Relaxed structures: Pb2HfZrO6

Hydrostatic pressure was applied to Pb2HfZrO6. The atoms and the lattice relaxed at each pressure.

Pb2HfZrO6 (P4/mmm), at 3 GPa, relaxed in PBEsol (VASP):
{"group": "P4/mmm", "cell": {"a": 4.102, "c": 8.207}, "sites": [["Hf", "1b", 0, 0, 0.5], ["O", "2e", 0, 0.5, 0.5], ["O", "2f", 0, 0.5, 0], ["O", "2g", 0, 0, 0.2517], ["Pb", "2h", 0.5, 0.5, 0.2513], ["Zr", "1a", 0, 0, 0]]}

Pb2HfZrO6 (P4/mmm), at 9 GPa, relaxed in PBEsol (VASP):
{"group": "P4/mmm", "cell": {"a": 4.061, "c": 8.125}, "sites": [["Hf", "1b", 0, 0, 0.5], ["O", "2e", 0, 0.5, 0.5], ["O", "2f", 0, 0.5, 0], ["O", "2g", 0, 0, 0.2515], ["Pb", "2h", 0.5, 0.5, 0.2511], ["Zr", "1a", 0, 0, 0]]}
